Relaxed structures: In4Ga3AlAs8

One point defect at a time was put into In4Ga3AlAs8: In-on-Ga antisite (site 1 of 3); In vacancy (site 1 of 4); In vacancy (site 3 of 4). The perfect cell has 32 atoms. Its lattice was held, and the atoms relaxed.

In4Ga3AlAs8 (Pm), relaxed in r2SCAN+D3(BJ)-ATM:
{"group": "Pm", "cell": {"a": 5.874, "b": 4.14, "c": 16.579, "beta": 90.01}, "sites": [["Al", "1b", 0.2518, 0.5, 0.5025], ["As", "1a", 0.0189, 0, 0.5083], ["As", "1a", 0.0194, 0, 0.2531], ["As", "1a", 0.9797, 0, 0.7469], ["As", "1a", 0.9815, 0, 0.9919], ["As", "1b", 0.4788, 0.5, 0.3783], ["As", "1b", 0.4816, 0.5, 0.1329], ["As", "1b", 0.518, 0.5, 0.6168], ["As", "1b", 0.5191, 0.5, 0.8718], ["Ga", "1a", 0.7488, 0, 0.8699], ["Ga", "1a", 0.7525, 0, 0.6228], ["Ga", "1b", 0.2494, 0.5, 0.2549], ["In", "1a", 0.749, 0, 0.1271], ["In", "1a", 0.7513, 0, 0.3801], ["In", "1b", 0.2488, 0.5, 0.9978], ["In", "1b", 0.2515, 0.5, 0.7449]]}

A neutral In-on-Ga antisite (site 1 of 3) in In4Ga3AlAs8 (Pm), 32-atom cell, relaxed in r2SCAN:
32
Lattice="-5.8976 -4.1559 0.0005 5.8976 -4.1559 -0.0005 -0.0014 -4.1559 16.6393" pbc="T T T"
In 1.459 -6.235 0.012
As 5.814 -4.156 0.021
In 1.459 -2.077 0.012
In -1.475 -4.156 2.107
As -3.045 -6.233 2.238
As 2.853 -6.234 2.238
In 4.41 -4.156 2.216
As 0.126 -4.156 4.192
As 0.131 -8.312 4.271
Ga -4.421 -6.234 4.254
Ga 1.476 -6.234 4.254
As -3.061 -6.234 6.294
As 2.837 -6.234 6.293
In -1.463 -4.156 6.285
In -1.463 -8.312 6.358
Al -4.406 -6.235 8.347
Al 1.492 -6.233 8.347
As 0.123 -4.156 8.397
As 0.126 -8.312 8.471
As -2.829 -6.231 10.236
As 3.068 -6.236 10.236
Ga -1.456 -4.156 10.277
Ga -1.452 -8.312 10.363
In -4.419 -6.231 12.345
In 1.479 -6.237 12.345
As -0.081 -4.156 12.284
As -0.126 -8.312 12.433
Ga -1.496 -8.312 14.474
In 4.402 -8.312 14.475
As -2.934 -6.335 14.507
As 2.963 -6.133 14.507
As -0.112 -8.312 16.498

A neutral In-on-Ga antisite (site 1 of 3) in In4Ga3AlAs8 (Pm), 32-atom cell, relaxed in PBEsol:
32
Lattice="-5.8827 -4.1475 0.0004 5.8827 -4.1475 -0.0004 -0.001 -4.1475 16.6074" pbc="T T T"
In 1.457 -6.222 0.012
As 5.799 -4.147 0.021
In 1.457 -2.073 0.012
In -1.47 -4.147 2.102
As -3.036 -6.22 2.231
As 2.847 -6.222 2.231
In 4.401 -4.147 2.213
Ga -4.411 -6.222 4.246
Ga 1.471 -6.221 4.245
As 0.125 -4.147 4.183
As 0.13 -8.295 4.264
In -1.458 -8.295 6.349
As -3.049 -6.222 6.28
As 2.834 -6.221 6.279
In -1.459 -4.147 6.272
Al -4.397 -6.222 8.331
Al 1.485 -6.22 8.331
As 0.119 -4.147 8.38
As 0.122 -8.295 8.457
As -2.821 -6.219 10.22
As 3.061 -6.223 10.219
Ga -1.452 -8.295 10.346
Ga -1.457 -4.148 10.258
In -4.407 -6.218 12.321
In 1.476 -6.225 12.32
As -0.079 -4.147 12.261
As -0.121 -8.295 12.409
Ga -1.49 -8.295 14.446
In 4.391 -8.295 14.446
As -2.928 -6.321 14.479
As 2.955 -6.122 14.478
As -0.11 -8.295 16.468

A neutral In-on-Ga antisite (site 1 of 3) in In4Ga3AlAs8 (Pm), 32-atom cell, relaxed in r2SCAN+D3(BJ)-ATM:
32
Lattice="-5.8742 -4.14 0.0005 5.8742 -4.14 -0.0005 -0.0014 -4.14 16.5789" pbc="T T T"
In 1.455 -6.209 0.013
As 5.792 -4.14 0.021
In 1.455 -2.071 0.013
In -1.47 -4.14 2.098
As -3.033 -6.21 2.232
As 2.841 -6.21 2.231
In 4.396 -4.14 2.21
Ga -4.405 -6.211 4.24
Ga 1.47 -6.209 4.239
As 0.125 -4.14 4.176
As 0.132 -8.28 4.258
In -1.456 -8.28 6.339
As -3.049 -6.211 6.272
As 2.825 -6.209 6.271
In -1.458 -4.14 6.262
Al -4.39 -6.211 8.317
Al 1.484 -6.209 8.316
As 0.126 -8.28 8.444
As 0.123 -4.14 8.366
As -2.818 -6.208 10.197
As 3.057 -6.212 10.197
Ga -1.452 -4.14 10.238
Ga -1.449 -8.28 10.327
As -0.08 -4.14 12.237
In -4.4 -6.206 12.299
In 1.474 -6.214 12.298
As -0.126 -8.28 12.387
Ga -1.491 -8.28 14.42
In 4.387 -8.28 14.421
As -2.923 -6.31 14.454
As 2.951 -6.11 14.453
As -0.113 -8.28 16.436

A neutral In vacancy (site 1 of 4) in In4Ga3AlAs8 (Pm), 32-atom cell, relaxed in r2SCAN:
31
Lattice="-5.8976 -4.1559 0.0005 5.8976 -4.1559 -0.0005 -0.0014 -4.1559 16.6393" pbc="T T T"
As -3.201 -6.234 1.85
In -1.49 -4.21 1.992
In 4.408 -4.102 1.991
As 2.86 -6.234 2.189
Ga -4.362 -6.234 4.048
As 0.101 -8.315 4.142
As 0.101 -4.153 4.142
Ga 1.468 -6.234 4.208
As -3.087 -6.234 6.21
In -1.456 -8.313 6.281
As 2.811 -6.234 6.303
In -1.456 -4.155 6.281
Al -4.408 -6.234 8.324
Al 1.486 -6.234 8.401
As 0.098 -8.315 8.453
As 0.098 -4.153 8.453
As -2.855 -6.234 10.262
Ga -1.455 -8.313 10.394
As 3.028 -6.234 10.355
Ga -1.455 -4.155 10.394
In -4.416 -6.234 12.43
As -0.143 -8.306 12.491
As -0.143 -4.162 12.491
In 1.54 -6.234 12.61
As -2.838 -6.234 14.545
Ga -1.489 -8.338 14.597
Ga 4.408 -8.286 14.597
As 2.958 -6.234 14.864
As 0.059 -8.076 16.498
As 0.059 -4.392 16.498
In 1.38 -10.39 16.612

A neutral In vacancy (site 1 of 4) in In4Ga3AlAs8 (Pm), 32-atom cell, relaxed in PBEsol:
31
Lattice="-5.8827 -4.1475 0.0004 5.8827 -4.1475 -0.0004 -0.001 -4.1475 16.6074" pbc="T T T"
As -3.243 -6.221 1.715
In -1.494 -4.22 1.96
In 4.389 -4.075 1.959
As 2.857 -6.221 2.174
Ga 1.525 -2.074 3.976
As 0.091 -8.296 4.112
As 0.091 -4.146 4.112
Ga 1.462 -6.221 4.194
As -3.085 -6.221 6.153
In -1.452 -8.294 6.262
As 2.804 -6.221 6.291
In -1.452 -4.148 6.262
Al -4.392 -6.221 8.288
As 0.093 -8.299 8.436
Al 1.486 -6.221 8.399
As 0.093 -4.144 8.436
As -2.847 -6.221 10.243
Ga -1.448 -8.297 10.388
As 3.018 -6.221 10.372
Ga -1.448 -4.146 10.388
In -4.4 -6.221 12.411
As -0.138 -8.286 12.491
As -0.138 -4.157 12.491
In 1.551 -6.221 12.641
As -2.829 -6.221 14.532
Ga -1.481 -8.327 14.601
Ga 4.401 -8.263 14.6
As 2.932 -6.221 14.937
As 0.108 -7.989 16.478
As 0.108 -4.453 16.478
In 1.354 -10.369 16.584

A neutral In vacancy (site 1 of 4) in In4Ga3AlAs8 (Pm), 32-atom cell, relaxed in r2SCAN+D3(BJ)-ATM:
31
Lattice="-5.8742 -4.14 0.0005 5.8742 -4.14 -0.0005 -0.0014 -4.14 16.5789" pbc="T T T"
As -3.199 -6.21 1.811
In -1.483 -4.197 1.976
In 4.391 -4.083 1.976
As 2.849 -6.21 2.183
Ga -4.347 -6.21 4.017
As 0.098 -8.283 4.123
As 0.098 -4.137 4.123
Ga 1.462 -6.21 4.195
As -3.079 -6.21 6.176
In -1.45 -8.281 6.257
As 2.798 -6.21 6.285
In -1.45 -4.139 6.257
Al -4.391 -6.21 8.287
As 0.097 -8.283 8.424
Al 1.48 -6.21 8.377
As 0.097 -4.137 8.424
As -2.844 -6.21 10.221
As 3.014 -6.21 10.329
Ga -1.45 -8.281 10.359
Ga -1.45 -4.139 10.359
As -0.144 -8.273 12.45
In -4.398 -6.21 12.382
As -0.144 -4.147 12.45
In 1.536 -6.21 12.578
As -2.828 -6.21 14.494
Ga -1.481 -8.305 14.551
Ga 4.393 -8.255 14.551
As 2.946 -6.21 14.831
As 0.075 -8.022 16.439
As 0.075 -4.398 16.439
In 1.37 -10.35 16.554

A neutral In vacancy (site 3 of 4) in In4Ga3AlAs8 (Pm), 32-atom cell, spin-polarized, relaxed in r2SCAN:
31
Lattice="-5.8976 -4.1559 0.0005 5.8976 -4.1559 -0.0005 -0.0014 -4.1559 16.6393" pbc="T T T"
In 4.392 -4.156 2.125
As -3.09 -6.225 2.255
As 2.807 -6.243 2.254
In -1.422 -4.156 2.363
As 0.104 -8.312 4.207
Ga 1.441 -6.206 4.325
Ga 1.441 -2.106 4.325
As -0.001 -4.156 4.611
As 2.95 -6.432 6.236
As -2.947 -6.036 6.237
In -1.542 -8.312 6.291
Al 1.52 -6.266 8.238
Al -4.377 -6.202 8.239
As 0.158 -4.156 8.305
As 0.101 -8.312 8.407
As -2.852 -6.239 10.208
As 3.046 -6.228 10.208
Ga -1.447 -4.156 10.219
Ga -1.45 -8.312 10.33
As -0.129 -4.156 12.345
As -0.132 -8.312 12.436
In -4.408 -6.231 12.356
In 1.49 -6.237 12.356
Ga 4.42 -8.312 14.43
Ga -1.474 -8.312 14.521
As -2.854 -6.233 14.501
As 3.044 -6.235 14.5
As 5.768 -8.312 16.489
In 1.468 -10.386 16.626
As -0.155 -8.312 16.615
In 1.468 -6.238 16.626

A neutral In vacancy (site 3 of 4) in In4Ga3AlAs8 (Pm), 32-atom cell, spin-polarized, relaxed in PBEsol:
31
Lattice="-5.8827 -4.1475 0.0004 5.8827 -4.1475 -0.0004 -0.001 -4.1475 16.6074" pbc="T T T"
In 1.469 -6.212 -0.001
As -0.161 -4.147 0.027
In 1.469 -2.083 -0.001
In 4.395 -4.147 2.126
As -3.089 -6.223 2.282
As 2.794 -6.219 2.282
In -1.445 -4.147 2.42
As 0.104 -8.295 4.222
Ga 1.44 -6.189 4.367
Ga 1.44 -2.106 4.367
As -0.015 -4.147 4.715
As 2.999 -6.493 6.243
As -2.884 -5.949 6.243
In -1.554 -8.295 6.301
As 0.059 -4.147 8.043
Al -4.385 -6.227 8.204
Al 1.498 -6.215 8.203
As 0.112 -8.295 8.392
Ga -1.421 -4.148 10.095
As -2.844 -6.227 10.17
As 3.039 -6.216 10.17
Ga -1.449 -8.295 10.307
In -4.389 -6.22 12.323
In 1.493 -6.222 12.322
As -0.129 -4.147 12.265
As -0.127 -8.295 12.42
Ga 4.421 -8.295 14.372
Ga -1.464 -8.295 14.513
As -2.845 -6.218 14.477
As 3.038 -6.224 14.476
As 5.76 -8.295 16.452

A neutral In vacancy (site 3 of 4) in In4Ga3AlAs8 (Pm), 32-atom cell, spin-polarized, relaxed in r2SCAN+D3(BJ)-ATM:
31
Lattice="-5.8742 -4.14 0.0005 5.8742 -4.14 -0.0005 -0.0014 -4.14 16.5789" pbc="T T T"
In 4.38 -4.14 2.116
As -3.081 -6.203 2.255
As 2.794 -6.217 2.255
In -1.42 -4.14 2.377
As 0.101 -8.28 4.198
Ga 1.439 -6.185 4.324
Ga 1.439 -2.095 4.324
As 0.001 -4.14 4.628
As 2.958 -6.433 6.219
As -2.917 -5.987 6.22
In -1.542 -8.28 6.276
Al -4.364 -6.185 8.203
Al 1.51 -6.235 8.202
As 0.132 -4.14 8.207
As 0.102 -8.28 8.379
As -2.841 -6.215 10.165
As 3.033 -6.205 10.164
Ga -1.436 -4.14 10.152
Ga -1.447 -8.28 10.294
In -4.389 -6.207 12.307
In 1.485 -6.213 12.307
As -0.131 -4.14 12.283
As -0.133 -8.28 12.395
Ga 4.404 -8.28 14.366
As -2.843 -6.208 14.448
As 3.031 -6.212 14.448
Ga -1.468 -8.28 14.476
As 5.745 -8.28 16.423
In 1.464 -10.345 16.569
As -0.159 -8.28 16.571
In 1.464 -6.215 16.569
